Relaxed structures: VNbO4

One point defect at a time was put into VNbO4: O vacancy (4-fold site); Nb-on-V antisite; Nb vacancy. The perfect cell has 24 atoms. Its lattice was held, and the atoms relaxed.

VNbO4 (P-6m2), spin-polarized, relaxed in rVV10:
{"group": "P-6m2", "cell": {"a": 2.897, "c": 9.639}, "sites": [["Nb", "1e", "2/3", "1/3", 0], ["O", "2g", 0, 0, 0.1259], ["O", "2i", "2/3", "1/3", 0.3837], ["V", "1b", 0, 0, 0.5]]}

A neutral O vacancy (4-fold site) in VNbO4 (P-6m2), 24-atom cell, spin-polarized, relaxed in rVV10:
23
Lattice="5.7936 0 0 -2.8968 5.0174 0 0 0 9.6387" pbc="T T T"
O 2.869 0.015 1.159
O 5.753 0.031 1.192
O 1.406 2.508 1.158
O 4.323 2.497 1.172
O -1.512 4.047 3.476
O 1.36 4.053 3.64
O 2.831 1.584 3.75
V 2.903 4.76 4.414
V 4.239 2.559 4.74
O 0.102 1.628 4.767
V 0.039 4.993 4.761
V 1.684 2.629 5.168
O -1.388 4.26 5.78
O 1.523 4.308 5.923
O 3.002 1.768 6.052
O 1.396 2.514 8.336
O 2.861 0.005 8.375
O 5.768 0.024 8.373
O 4.336 2.521 8.363
Nb -0.031 1.682 9.585
Nb 2.867 1.694 9.573
Nb -1.489 4.184 9.601
Nb 1.428 4.185 9.584

A neutral Nb-on-V antisite in VNbO4 (P-6m2), 24-atom cell, spin-polarized, relaxed in rVV10:
{"group": "P-6m2", "cell": {"a": 5.794, "c": 9.639}, "sites": [["Nb", "1c", "1/3", "2/3", 0], ["Nb", "1f", "2/3", "1/3", 0.5], ["Nb", "3j", 0.3316, 0.1658, 0], ["O", "2h", "1/3", "2/3", 0.3833], ["O", "2i", "2/3", "1/3", 0.1255], ["O", "6n", 0.1674, 0.3348, 0.1259], ["O", "6n", 0.3234, 0.1617, 0.381], ["V", "3k", 0.1671, 0.3343, 0.5]]}

A neutral Nb vacancy in VNbO4 (P-6m2), 24-atom cell, spin-polarized, relaxed in rVV10:
{"group": "P-6m2", "cell": {"a": 5.794, "c": 9.639}, "sites": [["Nb", "3j", 0.5028, 0.0057, 0], ["O", "2g", 0, 0, 0.3838], ["O", "2h", "1/3", "2/3", 0.1235], ["O", "6n", 0.0005, 0.5002, 0.3836], ["O", "6n", 0.3678, 0.1839, 0.123], ["V", "1d", "1/3", "2/3", 0.5], ["V", "3k", 0.333, 0.1665, 0.5]]}
